Relaxed structures: LaF3

In LaF3, one F atom in 54 (next to 6 F and 3 La) was replaced by O or Cl. All runs used one cell of 72 atoms, in which the atoms and the lattice relaxed.

LaF3 (P-3c1), relaxed in HSE06:
{"group": "P-3c1", "cell": {"a": 7.2, "c": 7.354}, "sites": [["F", "2a", 0, 0, 0.25], ["F", "4d", "1/3", "2/3", 0.1853], ["F", "12g", 0.0596, 0.3699, 0.9196], ["La", "6f", 0, 0.3426, 0.25]]}

LaF3 (P-3c1), relaxed in PBEsol:
{"group": "P-3c1", "cell": {"a": 7.133, "c": 7.299}, "sites": [["F", "2a", 0, 0, 0.25], ["F", "4d", "1/3", "2/3", 0.3172], ["F", "12g", 0.0575, 0.3687, 0.581], ["La", "6f", 0, 0.3423, 0.25]]}

LaF3 (P-3c1), relaxed in r2SCAN:
{"group": "P-3c1", "cell": {"a": 7.184, "c": 7.349}, "sites": [["F", "2a", 0, 0, 0.25], ["F", "4d", "1/3", "2/3", 0.3173], ["F", "12g", 0.0562, 0.3678, 0.5813], ["La", "6f", 0, 0.3419, 0.25]]}

LaF3 (P-3c1), relaxed in r2SCAN+rVV10:
{"group": "P-3c1", "cell": {"a": 7.151, "c": 7.32}, "sites": [["F", "2a", 0, 0, 0.25], ["F", "4d", "1/3", "2/3", 0.1807], ["F", "12g", 0.0551, 0.3671, 0.9184], ["La", "6f", 0, 0.3417, 0.25]]}

O substituting for F (next to 6 F and 3 La) in LaF3 (P-3c1), 1 in 54, spin-polarized, relaxed in HSE06:
{"group": "R3", "cell": {"a": 12.492, "c": 22.059}, "sites": [["F", "3a", 0, 0, 0.082], ["F", "3a", 0, 0, 0.2505], ["F", "3a", 0, 0, 0.4165], ["F", "3a", 0, 0, 0.5838], ["F", "3a", 0, 0, 0.7523], ["F", "9b", 0.0001, 0.3339, 0.4381], ["F", "9b", 0.0009, 0.3336, 0.2714], ["F", "9b", 0.0011, 0.667, 0.0622], ["F", "9b", 0.0016, 0.668, 0.2276], ["F", "9b", 0.0822, 0.2266, 0.0263], ["F", "9b", 0.0828, 0.2268, 0.36], ["F", "9b", 0.0828, 0.2249, 0.6936], ["F", "9b", 0.0834, 0.855, 0.8066], ["F", "9b", 0.0838, 0.8579, 0.4731], ["F", "9b", 0.084, 0.8578, 0.1396], ["F", "9b", 0.1858, 0.7492, 0.6403], ["F", "9b", 0.1891, 0.7499, 0.3066], ["F", "9b", 0.1894, 0.4401, 0.5265], ["F", "9b", 0.1896, 0.7493, 0.9734], ["F", "9b", 0.1902, 0.4401, 0.1935], ["F", "9b", 0.1914, 0.4414, 0.8602], ["La", "9b", 0.1009, 0.5509, 0.5831], ["La", "9b", 0.1049, 0.5527, 0.25], ["La", "9b", 0.105, 0.5525, 0.9166], ["La", "9b", 0.2185, 0.4384, 0.0837], ["La", "9b", 0.2186, 0.7806, 0.7497], ["La", "9b", 0.2187, 0.7807, 0.4167], ["O", "3a", 0, 0, 0.9183]]}

O substituting for F (next to 6 F and 3 La) in LaF3 (P-3c1), 1 in 54, spin-polarized, relaxed in PBEsol:
{"group": "R3", "cell": {"a": 12.371, "c": 21.904}, "sites": [["F", "3a", 0, 0, 0.0824], ["F", "3a", 0, 0, 0.2507], ["F", "3a", 0, 0, 0.4168], ["F", "3a", 0, 0, 0.5839], ["F", "3a", 0, 0, 0.7522], ["F", "9b", 0.0002, 0.3329, 0.7725], ["F", "9b", 0.0007, 0.3338, 0.2719], ["F", "9b", 0.0009, 0.6672, 0.0608], ["F", "9b", 0.0014, 0.6676, 0.2273], ["F", "9b", 0.0836, 0.2271, 0.0268], ["F", "9b", 0.0841, 0.2252, 0.6937], ["F", "9b", 0.0841, 0.2271, 0.3603], ["F", "9b", 0.0846, 0.8556, 0.8063], ["F", "9b", 0.0849, 0.8578, 0.473], ["F", "9b", 0.085, 0.8581, 0.1394], ["F", "9b", 0.1888, 0.7506, 0.6401], ["F", "9b", 0.1909, 0.7512, 0.3063], ["F", "9b", 0.1915, 0.7506, 0.9732], ["F", "9b", 0.1917, 0.4408, 0.1936], ["F", "9b", 0.1922, 0.4418, 0.5266], ["F", "9b", 0.1929, 0.4422, 0.8603], ["La", "9b", 0.1025, 0.5518, 0.5832], ["La", "9b", 0.1053, 0.5529, 0.25], ["La", "9b", 0.1054, 0.5527, 0.9166], ["La", "9b", 0.2186, 0.7803, 0.4165], ["La", "9b", 0.2187, 0.4383, 0.0835], ["La", "9b", 0.2189, 0.7807, 0.7499], ["O", "3a", 0, 0, 0.9184]]}

O substituting for F (next to 6 F and 3 La) in LaF3 (P-3c1), 1 in 54, spin-polarized, relaxed in r2SCAN:
{"group": "R3", "cell": {"a": 12.462, "c": 22.046}, "sites": [["F", "3a", 0, 0, 0.0819], ["F", "3a", 0, 0, 0.2508], ["F", "3a", 0, 0, 0.4165], ["F", "3a", 0, 0, 0.584], ["F", "3a", 0, 0, 0.7527], ["F", "9b", 0.0003, 0.3341, 0.4391], ["F", "9b", 0.0008, 0.3336, 0.2721], ["F", "9b", 0.0011, 0.6671, 0.0612], ["F", "9b", 0.0016, 0.6679, 0.2267], ["F", "9b", 0.0838, 0.2266, 0.0267], ["F", "9b", 0.0844, 0.2268, 0.3603], ["F", "9b", 0.0844, 0.2245, 0.6939], ["F", "9b", 0.0851, 0.8566, 0.8062], ["F", "9b", 0.0855, 0.8595, 0.4728], ["F", "9b", 0.0857, 0.8595, 0.1393], ["F", "9b", 0.1877, 0.7508, 0.64], ["F", "9b", 0.191, 0.7516, 0.3062], ["F", "9b", 0.1915, 0.7509, 0.9731], ["F", "9b", 0.1919, 0.441, 0.5268], ["F", "9b", 0.1921, 0.4406, 0.1938], ["F", "9b", 0.1937, 0.4424, 0.8604], ["La", "9b", 0.1016, 0.5514, 0.5831], ["La", "9b", 0.1054, 0.553, 0.25], ["La", "9b", 0.1055, 0.5528, 0.9166], ["La", "9b", 0.2187, 0.4387, 0.0836], ["La", "9b", 0.2188, 0.7803, 0.4166], ["La", "9b", 0.2189, 0.7804, 0.7498], ["O", "3a", 0, 0, 0.9188]]}

O substituting for F (next to 6 F and 3 La) in LaF3 (P-3c1), 1 in 54, spin-polarized, relaxed in r2SCAN+rVV10:
{"group": "R3", "cell": {"a": 12.405, "c": 21.959}, "sites": [["F", "3a", 0, 0, 0.0821], ["F", "3a", 0, 0, 0.251], ["F", "3a", 0, 0, 0.4163], ["F", "3a", 0, 0, 0.5841], ["F", "3a", 0, 0, 0.7534], ["F", "9b", 0.0004, 0.3329, 0.7732], ["F", "9b", 0.0008, 0.3338, 0.2727], ["F", "9b", 0.0012, 0.6673, 0.0606], ["F", "9b", 0.0017, 0.668, 0.2259], ["F", "9b", 0.0842, 0.2266, 0.0267], ["F", "9b", 0.0848, 0.2239, 0.694], ["F", "9b", 0.0849, 0.2269, 0.3603], ["F", "9b", 0.0858, 0.857, 0.8061], ["F", "9b", 0.0862, 0.8601, 0.4726], ["F", "9b", 0.0866, 0.8607, 0.1391], ["F", "9b", 0.1878, 0.7513, 0.6399], ["F", "9b", 0.1915, 0.752, 0.3061], ["F", "9b", 0.1922, 0.7513, 0.9731], ["F", "9b", 0.1931, 0.4409, 0.1939], ["F", "9b", 0.1931, 0.4417, 0.527], ["F", "9b", 0.1947, 0.4424, 0.8606], ["La", "9b", 0.1017, 0.5517, 0.583], ["La", "9b", 0.1056, 0.5531, 0.2499], ["La", "9b", 0.1058, 0.5528, 0.9166], ["La", "9b", 0.2186, 0.4388, 0.0836], ["La", "9b", 0.2187, 0.7801, 0.4166], ["La", "9b", 0.2191, 0.7804, 0.7498], ["O", "3a", 0, 0, 0.9193]]}

Cl substituting for F (next to 6 F and 3 La) in LaF3 (P-3c1), 1 in 54, relaxed in HSE06:
{"group": "R3", "cell": {"a": 12.568, "c": 22.001}, "sites": [["Cl", "3a", 0, 0, 0.9497], ["F", "3a", 0, 0, 0.0863], ["F", "3a", 0, 0, 0.2545], ["F", "3a", 0, 0, 0.414], ["F", "3a", 0, 0, 0.59], ["F", "3a", 0, 0, 0.7522], ["F", "9b", 0.0003, 0.661, 0.8871], ["F", "9b", 0.0004, 0.3359, 0.4414], ["F", "9b", 0.0019, 0.3339, 0.2649], ["F", "9b", 0.0036, 0.6667, 0.0669], ["F", "9b", 0.0755, 0.2238, 0.6919], ["F", "9b", 0.0761, 0.2288, 0.3578], ["F", "9b", 0.0766, 0.2331, 0.024], ["F", "9b", 0.0884, 0.8577, 0.8045], ["F", "9b", 0.0896, 0.8626, 0.1375], ["F", "9b", 0.0902, 0.8663, 0.4715], ["F", "9b", 0.1578, 0.7417, 0.6409], ["F", "9b", 0.1792, 0.7467, 0.3076], ["F", "9b", 0.182, 0.7442, 0.9732], ["F", "9b", 0.1986, 0.4475, 0.5282], ["F", "9b", 0.1997, 0.4474, 0.1943], ["F", "9b", 0.2009, 0.4483, 0.8596], ["La", "9b", 0.0876, 0.548, 0.5803], ["La", "9b", 0.1052, 0.553, 0.9152], ["La", "9b", 0.1062, 0.5569, 0.2492], ["La", "9b", 0.216, 0.4384, 0.0846], ["La", "9b", 0.2179, 0.4376, 0.4174], ["La", "9b", 0.2183, 0.7801, 0.7477]]}

Cl substituting for F (next to 6 F and 3 La) in LaF3 (P-3c1), 1 in 54, relaxed in PBEsol:
{"group": "R3", "cell": {"a": 12.441, "c": 21.822}, "sites": [["Cl", "3a", 0, 0, 0.9559], ["F", "3a", 0, 0, 0.0893], ["F", "3a", 0, 0, 0.2557], ["F", "3a", 0, 0, 0.4135], ["F", "3a", 0, 0, 0.592], ["F", "3a", 0, 0, 0.7513], ["F", "9b", 0.0001, 0.6702, 0.4], ["F", "9b", 0.0003, 0.3326, 0.5973], ["F", "9b", 0.0008, 0.3361, 0.4438], ["F", "9b", 0.0061, 0.6724, 0.2187], ["F", "9b", 0.0755, 0.2252, 0.6918], ["F", "9b", 0.0764, 0.2303, 0.3578], ["F", "9b", 0.0767, 0.2351, 0.0242], ["F", "9b", 0.0909, 0.8604, 0.8037], ["F", "9b", 0.0918, 0.8645, 0.1371], ["F", "9b", 0.0924, 0.8675, 0.4712], ["F", "9b", 0.1562, 0.7413, 0.6411], ["F", "9b", 0.1797, 0.7474, 0.3076], ["F", "9b", 0.1816, 0.7443, 0.9731], ["F", "9b", 0.2035, 0.4497, 0.1949], ["F", "9b", 0.2041, 0.4496, 0.86], ["F", "9b", 0.2069, 0.4544, 0.5292], ["La", "9b", 0.0904, 0.5508, 0.5799], ["La", "9b", 0.1055, 0.5529, 0.915], ["La", "9b", 0.1071, 0.5577, 0.2491], ["La", "9b", 0.2156, 0.4382, 0.0846], ["La", "9b", 0.2178, 0.4378, 0.4176], ["La", "9b", 0.2188, 0.7805, 0.7481]]}

Cl substituting for F (next to 6 F and 3 La) in LaF3 (P-3c1), 1 in 54, relaxed in r2SCAN:
{"group": "R3", "cell": {"a": 12.529, "c": 21.977}, "sites": [["Cl", "3a", 0, 0, 0.9577], ["F", "3a", 0, 0, 0.0905], ["F", "3a", 0, 0, 0.2565], ["F", "3a", 0, 0, 0.4131], ["F", "3a", 0, 0, 0.5936], ["F", "3a", 0, 0, 0.7509], ["F", "9b", 0.0001, 0.67, 0.4002], ["F", "9b", 0.0004, 0.3327, 0.5962], ["F", "9b", 0.0008, 0.336, 0.4441], ["F", "9b", 0.006, 0.6725, 0.2178], ["F", "9b", 0.0755, 0.2254, 0.6916], ["F", "9b", 0.0764, 0.2302, 0.3575], ["F", "9b", 0.0767, 0.2359, 0.024], ["F", "9b", 0.0917, 0.8614, 0.8033], ["F", "9b", 0.0929, 0.8651, 0.1368], ["F", "9b", 0.0934, 0.8683, 0.4708], ["F", "9b", 0.1548, 0.7409, 0.6409], ["F", "9b", 0.1792, 0.7477, 0.3074], ["F", "9b", 0.1813, 0.7444, 0.9728], ["F", "9b", 0.2056, 0.4504, 0.8599], ["F", "9b", 0.2056, 0.4515, 0.1948], ["F", "9b", 0.2089, 0.4559, 0.5293], ["La", "9b", 0.0908, 0.5513, 0.5796], ["La", "9b", 0.1058, 0.5532, 0.9147], ["La", "9b", 0.1075, 0.5582, 0.2488], ["La", "9b", 0.2159, 0.4384, 0.0844], ["La", "9b", 0.2178, 0.438, 0.4174], ["La", "9b", 0.219, 0.7806, 0.748]]}

Cl substituting for F (next to 6 F and 3 La) in LaF3 (P-3c1), 1 in 54, relaxed in r2SCAN+rVV10:
{"group": "R3", "cell": {"a": 12.468, "c": 21.888}, "sites": [["Cl", "3a", 0, 0, 0.9609], ["F", "3a", 0, 0, 0.0928], ["F", "3a", 0, 0, 0.2579], ["F", "3a", 0, 0, 0.413], ["F", "3a", 0, 0, 0.5963], ["F", "3a", 0, 0, 0.7503], ["F", "9b", 0.0003, 0.6698, 0.4], ["F", "9b", 0.0007, 0.3348, 0.2621], ["F", "9b", 0.0009, 0.3359, 0.4454], ["F", "9b", 0.0058, 0.6722, 0.2164], ["F", "9b", 0.0756, 0.2261, 0.6914], ["F", "9b", 0.0764, 0.2303, 0.3574], ["F", "9b", 0.0764, 0.237, 0.024], ["F", "9b", 0.0926, 0.8627, 0.8029], ["F", "9b", 0.0941, 0.8656, 0.1365], ["F", "9b", 0.0944, 0.8687, 0.4705], ["F", "9b", 0.1536, 0.7405, 0.6408], ["F", "9b", 0.1786, 0.7483, 0.3073], ["F", "9b", 0.1808, 0.7445, 0.9727], ["F", "9b", 0.2073, 0.0863, 0.8631], ["F", "9b", 0.2076, 0.4516, 0.8601], ["F", "9b", 0.2086, 0.4542, 0.195], ["La", "9b", 0.092, 0.5522, 0.5794], ["La", "9b", 0.106, 0.5535, 0.9144], ["La", "9b", 0.1077, 0.8825, 0.5819], ["La", "9b", 0.2162, 0.4387, 0.0842], ["La", "9b", 0.2178, 0.4382, 0.4174], ["La", "9b", 0.2193, 0.7807, 0.7481]]}
